Relaxed structures: Ti2MoAl

In Ti2MoAl, every Mo atom was replaced by Nb or Ta. Each began in the structure of Ti2MoAl, and the atoms and the lattice relaxed within its symmetry.

Ti2MoAl (P4/mmm), relaxed in PBEsol (VASP):
{"group": "P4/mmm", "cell": {"a": 3.221, "c": 6.038}, "sites": [["Al", "1d", 0.5, 0.5, 0.5], ["Mo", "1c", 0.5, 0.5, 0], ["Ti", "2g", 0, 0, 0.2344]]}

Ti2MoAl (P4/mmm), relaxed in LDA (GPAW):
{"group": "P4/mmm", "cell": {"a": 3.192, "c": 5.977}, "sites": [["Al", "1d", 0.5, 0.5, 0.5], ["Mo", "1c", 0.5, 0.5, 0], ["Ti", "2g", 0, 0, 0.2347]]}

Ti2MoAl (P4/mmm), relaxed in mBEEF (VASP):
{"group": "P4/mmm", "cell": {"a": 3.229, "c": 6.067}, "sites": [["Al", "1d", 0.5, 0.5, 0.5], ["Mo", "1c", 0.5, 0.5, 0], ["Ti", "2g", 0, 0, 0.2349]]}

Ti2MoAl (P4/mmm), relaxed in HSE06 (VASP):
{"group": "P4/mmm", "cell": {"a": 3.24, "c": 6.071}, "sites": [["Al", "1d", 0.5, 0.5, 0.5], ["Mo", "1c", 0.5, 0.5, 0], ["Ti", "2g", 0, 0, 0.2324]]}

Ti2MoAl (P4/mmm), relaxed in WC (SIESTA):
{"group": "P4/mmm", "cell": {"a": 3.23, "c": 6.085}, "sites": [["Al", "1d", 0.5, 0.5, 0.5], ["Mo", "1c", 0.5, 0.5, 0], ["Ti", "2g", 0, 0, 0.2339]]}

Ti2NbAl (P4/mmm), relaxed in PBEsol (VASP):
{"group": "P4/mmm", "cell": {"a": 3.272, "c": 6.132}, "sites": [["Al", "1d", 0.5, 0.5, 0.5], ["Nb", "1c", 0.5, 0.5, 0], ["Ti", "2g", 0, 0, 0.2436]]}

Ti2NbAl (P4/mmm), relaxed in mBEEF (VASP):
{"group": "P4/mmm", "cell": {"a": 3.281, "c": 6.172}, "sites": [["Al", "1d", 0.5, 0.5, 0.5], ["Nb", "1c", 0.5, 0.5, 0], ["Ti", "2g", 0, 0, 0.2417]]}

Ti2TaAl (P4/mmm), relaxed in PBEsol (VASP):
{"group": "P4/mmm", "cell": {"a": 3.268, "c": 6.169}, "sites": [["Al", "1d", 0.5, 0.5, 0.5], ["Ta", "1c", 0.5, 0.5, 0], ["Ti", "2g", 0, 0, 0.2457]]}

Ti2TaAl (P4/mmm), relaxed in LDA (GPAW):
{"group": "P4/mmm", "cell": {"a": 3.236, "c": 6.098}, "sites": [["Al", "1d", 0.5, 0.5, 0.5], ["Ta", "1c", 0.5, 0.5, 0], ["Ti", "2g", 0, 0, 0.2457]]}

Ti2TaAl (P4/mmm), relaxed in mBEEF (VASP):
{"group": "P4/mmm", "cell": {"a": 3.265, "c": 6.197}, "sites": [["Al", "1d", 0.5, 0.5, 0.5], ["Ta", "1c", 0.5, 0.5, 0], ["Ti", "2g", 0, 0, 0.2426]]}

Ti2TaAl (P4/mmm), relaxed in HSE06 (VASP):
{"group": "P4/mmm", "cell": {"a": 3.283, "c": 6.255}, "sites": [["Al", "1d", 0.5, 0.5, 0.5], ["Ta", "1c", 0.5, 0.5, 0], ["Ti", "2g", 0, 0, 0.244]]}

Ti2TaAl (P4/mmm), relaxed in WC (SIESTA):
{"group": "P4/mmm", "cell": {"a": 3.279, "c": 6.21}, "sites": [["Al", "1d", 0.5, 0.5, 0.5], ["Ta", "1c", 0.5, 0.5, 0], ["Ti", "2g", 0, 0, 0.2443]]}

Ti2NbAl (P4/mmm), held on the lattice of Ti2MoAl, relaxed in r2SCAN (VASP):
{"group": "P4/mmm", "cell": {"a": 3.25, "c": 6.084}, "sites": [["Al", "1d", 0.5, 0.5, 0.5], ["Nb", "1c", 0.5, 0.5, 0], ["Ti", "2g", 0, 0, 0.2468]]}

Ti2NbAl (P4/mmm), held on the lattice of Ti2MoAl, relaxed in PBEsol (VASP):
{"group": "P4/mmm", "cell": {"a": 3.221, "c": 6.038}, "sites": [["Al", "1d", 0.5, 0.5, 0.5], ["Nb", "1c", 0.5, 0.5, 0], ["Ti", "2g", 0, 0, 0.2454]]}

Ti2NbAl (P4/mmm), held on the lattice of Ti2MoAl, relaxed in mBEEF (VASP):
{"group": "P4/mmm", "cell": {"a": 3.229, "c": 6.066}, "sites": [["Al", "1d", 0.5, 0.5, 0.5], ["Nb", "1c", 0.5, 0.5, 0], ["Ti", "2g", 0, 0, 0.2436]]}
